Relaxed structures: Ba2Zn

Films of Ba2Zn with (101) faces were cut to different thicknesses. Each has the bulk's composition, and bare surfaces. The in-plane lattice was held at the bulk's, and all atoms relaxed.

Ba2Zn (I4/mcm), relaxed in r2SCAN (VASP):
{"group": "I4/mcm", "cell": {"a": 8.185, "c": 7.789}, "sites": [["Ba", "8h", 0.2002, 0.2998, 0.5], ["Zn", "4a", 0, 0, 0.25]]}

Ba2Zn (I4/mcm), relaxed in LDA (SIESTA):
{"group": "I4/mcm", "cell": {"a": 7.873, "c": 6.964}, "sites": [["Ba", "8h", 0.1806, 0.3194, 0.5], ["Zn", "4a", 0, 0, 0.25]]}

The (101) surface of Ba2Zn (I4/mcm), 5.5 Å film, relaxed in r2SCAN (VASP):
6
Lattice="6.9774 -0.025 0 -2.1489 6.6382 0 0 0 16.3766" pbc="T T F"
Ba 0.832 2.631 6.306
Ba 2.531 6.484 7.049
Zn -0.852 5.738 7.343
Zn 0.816 4.427 9.034
Ba 4.41 3.656 9.327
Ba 1.281 0.896 10.071

The (101) surface of Ba2Zn (I4/mcm), 5.5 Å film, relaxed in PBEsol (Quantum ESPRESSO):
6
Lattice="6.7949 -0.0006 0 -2.07 6.4719 0 0 0 16.3766" pbc="T T F"
Ba 0.863 2.612 6.342
Ba 2.468 6.379 7.105
Zn -0.843 5.609 7.282
Zn 0.843 4.312 9.095
Ba 4.326 3.542 9.271
Ba 1.207 0.838 10.035

The (101) surface of Ba2Zn (I4/mcm), 5.5 Å film, relaxed in LDA (SIESTA):
6
Lattice="6.5633 0.0786 0 -1.9241 6.2754 0 0 0 16.3766" pbc="T T F"
Ba 0.874 2.484 6.431
Ba 2.476 6.277 7.229
Zn -0.716 5.485 7.381
Zn 0.831 4.172 8.996
Ba 4.202 3.459 9.148
Ba 1.165 0.898 9.946

The (101) surface of Ba2Zn (I4/mcm), 8.2 Å film, relaxed in r2SCAN (VASP):
9
Lattice="6.9774 -0.025 0 -2.1489 6.6382 0 0 0 19.1145" pbc="T T F"
Ba 0.647 2.713 6.424
Zn -1.022 5.865 6.943
Ba 2.388 6.349 7.073
Ba 4.495 3.702 9.19
Zn 1.068 4.333 9.557
Ba 1.571 0.767 9.925
Ba 2.586 6.205 12.041
Zn 3.163 2.809 12.171
Ba -0.347 3.439 12.691

The (101) surface of Ba2Zn (I4/mcm), 8.2 Å film, relaxed in PBEsol (Quantum ESPRESSO):
9
Lattice="6.7949 -0.0006 0 -2.07 6.4719 0 0 0 19.1145" pbc="T T F"
Ba 0.79 2.635 6.444
Zn -0.903 5.644 7.04
Ba 2.412 6.225 7.181
Ba 4.415 3.489 9.162
Zn 1.04 4.213 9.557
Ba 1.392 0.736 9.953
Ba 2.539 6.133 11.934
Zn 2.994 2.798 12.075
Ba -0.387 3.494 12.67

The (101) surface of Ba2Zn (I4/mcm), 8.2 Å film, relaxed in LDA (SIESTA):
9
Lattice="6.5633 0.0786 0 -1.9241 6.2754 0 0 0 19.1145" pbc="T T F"
Ba 0.97 2.477 6.605
Zn -0.598 5.365 7.27
Ba 2.544 6.034 7.354
Ba 4.38 3.299 9.136
Zn 1.033 4.085 9.557
Ba 1.19 0.758 9.978
Zn 2.749 2.921 11.845
Ba 2.429 6.117 11.761
Ba -0.479 3.535 12.509

The (101) surface of Ba2Zn (I4/mcm), 11.0 Å film, relaxed in r2SCAN (VASP):
12
Lattice="6.9774 -0.025 0 -2.1489 6.6382 0 0 0 21.8523" pbc="T T F"
Ba 0.708 2.612 6.342
Ba 2.47 6.354 6.923
Zn -0.874 5.767 7.157
Ba 4.478 3.625 9.209
Zn 0.901 4.434 9.209
Ba 1.552 0.913 9.978
Ba 2.673 6.141 11.874
Zn 3.323 2.62 12.643
Ba -0.253 3.429 12.643
Zn 5.099 1.287 14.695
Ba 1.754 0.7 14.929
Ba 3.517 4.442 15.511

The (101) surface of Ba2Zn (I4/mcm), 11.0 Å film, relaxed in PBEsol (Quantum ESPRESSO):
12
Lattice="6.7949 -0.0006 0 -2.07 6.4719 0 0 0 21.8523" pbc="T T F"
Ba 0.81 2.57 6.426
Ba 2.465 6.255 7.086
Zn -0.832 5.611 7.197
Ba 4.387 3.494 9.232
Zn 0.942 4.27 9.305
Ba 1.482 0.84 10.016
Ba 2.656 6.059 11.836
Zn 3.197 2.63 12.547
Ba -0.249 3.406 12.62
Zn 4.97 1.288 14.655
Ba 1.673 0.644 14.767
Ba 3.329 4.329 15.426

The (101) surface of Ba2Zn (I4/mcm), 11.0 Å film, relaxed in LDA (SIESTA):
12
Lattice="6.5633 0.0786 0 -1.9241 6.2754 0 0 0 21.8523" pbc="T T F"
Ba 1.002 2.392 6.687
Ba 2.642 6.056 7.373
Zn -0.532 5.33 7.471
Ba 4.322 3.289 9.308
Zn 1.022 4.111 9.407
Ba 1.403 0.83 10.118
Ba 2.674 5.934 11.734
Zn 3.055 2.652 12.446
Ba -0.244 3.475 12.544
Zn 4.61 1.434 14.381
Ba 1.436 0.708 14.479
Ba 3.076 4.372 15.165

The (101) surface of Ba2Zn (I4/mcm), 13.7 Å film, relaxed in r2SCAN (VASP):
15
Lattice="6.9774 -0.025 0 -2.1489 6.6382 0 0 0 24.5902" pbc="T T F"
Ba 0.591 2.726 6.303
Zn -1.066 5.894 6.867
Ba 2.353 6.367 6.939
Ba 4.529 3.739 9.166
Zn 1.023 4.322 9.358
Ba 1.593 0.846 9.799
Ba 2.58 6.235 11.974
Zn 3.188 2.763 12.295
Ba -0.298 3.267 12.616
Ba 1.847 0.66 14.791
Zn 5.332 1.176 15.232
Ba 3.709 4.338 15.424
Ba -0.102 3.09 17.651
Zn -1.661 6.328 17.723
Ba 3.944 0.278 18.287

The (101) surface of Ba2Zn (I4/mcm), 13.7 Å film, relaxed in PBEsol (Quantum ESPRESSO):
15
Lattice="6.7949 -0.0006 0 -2.07 6.4719 0 0 0 24.5902" pbc="T T F"
Ba 0.784 2.635 6.412
Zn -0.906 5.658 7.036
Ba 2.425 6.26 7.157
Ba 4.458 3.533 9.231
Zn 1.031 4.188 9.425
Ba 1.472 0.778 9.916
Ba 2.571 6.091 11.93
Zn 3.101 2.69 12.295
Ba -0.293 3.222 12.66
Ba 1.776 0.556 14.675
Zn 5.158 1.175 15.166
Ba 3.491 4.239 15.359
Ba -0.087 3.134 17.433
Zn -1.717 6.25 17.554
Ba 3.755 0.466 18.178
